Relaxed structures: NaCrSe2

In NaCrSe2, every Se atom was replaced by S or Te. Each began in the structure of NaCrSe2, and the atoms and the lattice relaxed within its symmetry.

NaCrSe2 (P-3m1), spin-polarized, relaxed in LDA (GPAW):
{"group": "P-3m1", "cell": {"a": 3.661, "c": 6.697}, "sites": [["Cr", "1b", 0, 0, 0.5], ["Na", "1a", 0, 0, 0], ["Se", "2d", "1/3", "2/3", 0.3007]]}

NaCrS2 (P-3m1), spin-polarized, relaxed in PBEsol (VASP):
{"group": "P-3m1", "cell": {"a": 3.52, "c": 6.52}, "sites": [["Cr", "1b", 0, 0, 0.5], ["Na", "1a", 0, 0, 0], ["S", "2d", "1/3", "2/3", 0.3045]]}

NaCrS2 (P-3m1), spin-polarized, relaxed in LDA (GPAW):
{"group": "P-3m1", "cell": {"a": 3.48, "c": 6.42}, "sites": [["Cr", "1b", 0, 0, 0.5], ["Na", "1a", 0, 0, 0], ["S", "2d", "1/3", "2/3", 0.303]]}

NaCrTe2 (P-3m1), spin-polarized, relaxed in LDA (GPAW):
{"group": "P-3m1", "cell": {"a": 3.957, "c": 7.14}, "sites": [["Cr", "1b", 0, 0, 0.5], ["Na", "1a", 0, 0, 0], ["Te", "2d", "1/3", "2/3", 0.3014]]}

NaCrTe2 (P-3m1), spin-polarized, relaxed in r2SCAN (our DFT code):
{"group": "P-3m1", "cell": {"a": 4.079, "c": 7.321}, "sites": [["Cr", "1b", 0, 0, 0.5], ["Na", "1a", 0, 0, 0], ["Te", "2d", "1/3", "2/3", 0.2985]]}

NaCrS2 (P-3m1), held on the lattice of NaCrSe2, spin-polarized, relaxed in PBEsol (VASP):
{"group": "P-3m1", "cell": {"a": 3.707, "c": 6.813}, "sites": [["Cr", "1b", 0, 0, 0.5], ["Na", "1a", 0, 0, 0], ["S", "2d", "1/3", "2/3", 0.3179]]}

NaCrS2 (P-3m1), held on the lattice of NaCrSe2, spin-polarized, relaxed in LDA (GPAW):
{"group": "P-3m1", "cell": {"a": 3.661, "c": 6.698}, "sites": [["Cr", "1b", 0, 0, 0.5], ["Na", "1a", 0, 0, 0], ["S", "2d", "1/3", "2/3", 0.3164]]}

NaCrS2 (P-3m1), held on the lattice of NaCrSe2, spin-polarized, relaxed in r2SCAN (our DFT code):
{"group": "P-3m1", "cell": {"a": 3.748, "c": 6.84}, "sites": [["Cr", "1b", 0, 0, 0.5], ["Na", "1a", 0, 0, 0], ["S", "2d", "1/3", "2/3", 0.3125]]}
